Crystal record: Pt5Sn (Cmmm)

The starting structure is a calculated one from the Alexandria database (agm001192676).

r2SCAN: meta-GGA DFT (our DFT code), gave the structure
HSE06: hybrid DFT (our DFT code), at the r2SCAN geometry
PET-OMat-S: machine-learned potential, relaxed for itself
optB86b-vdW: plane-wave DFT (VASP), at the r2SCAN geometry

Computing times, on virtual CPUs of a shared Intel Xeon server
Method | k-points | One run
r2SCAN (our DFT code) | 9×9×9 | 2.7 min on 1 CPU
r2SCAN (VASP) | 9×9×9 | not given
optB86b-vdW (VASP) | 9×9×9 | not given
MVS (VASP) | 9×9×9 | not given
r2SCAN+SOC (our DFT code) | 9×9×9 | 3.8 min on 2 CPUs
HSE06 (our DFT code) | 9×9×9 | 2 min on 12 CPUs
PET-OMat-S | n/a | under 1 s on 1 CPU
One run is the wall time to compute the 6-atom cell from scratch, at fixed geometry with those k-points, plus any analysis of its bands, orbitals and charges, which differs between methods.

HSE06 tends to make a metal's bands too wide and its moments too large, so a GGA is often nearer to measurement. The density of states is a broadened average over interpolated bands, and can be 20% or more from the value at the Fermi level itself. The k-mesh alone can make changes of about 3% in the density of states, so its trend here is hardly resolved.

Property | Method and value
Formation energy (eV/atom) | r2SCAN gives −0.235, PET-OMat-S gives −0.233
Volume per atom (Å³) | r2SCAN gives 15.95, PET-OMat-S gives 16.34
Bulk modulus (GPa) | PET-OMat-S gives 207
Density of states within 0.4 eV of E_F (states/eV per atom) | r2SCAN gives 0.75, HSE06 gives 0.60, optB86b-vdW gives 0.81

It has no band gap in r2SCAN, and the states at the Fermi level are mainly Pt d. It has none in HSE06 either.

At 0 K, PET-OMat-S finds no imaginary vibration in a supercell of 48 atoms.

data_Pt5Sn
_symmetry_space_group_name_H-M 'Cmmm'
_symmetry_Int_Tables_number 65
_cell_length_a 4.014
_cell_length_b 11.953
_cell_length_c 3.989
_cell_angle_alpha 90
_cell_angle_beta 90
_cell_angle_gamma 90
loop_
_atom_site_label
_atom_site_fract_x
_atom_site_fract_y
_atom_site_fract_z
Sn1 0 0.5 0.5
Pt1 0 0 0
Pt2 0 0.3316 0
Pt3 0 0.1646 0.5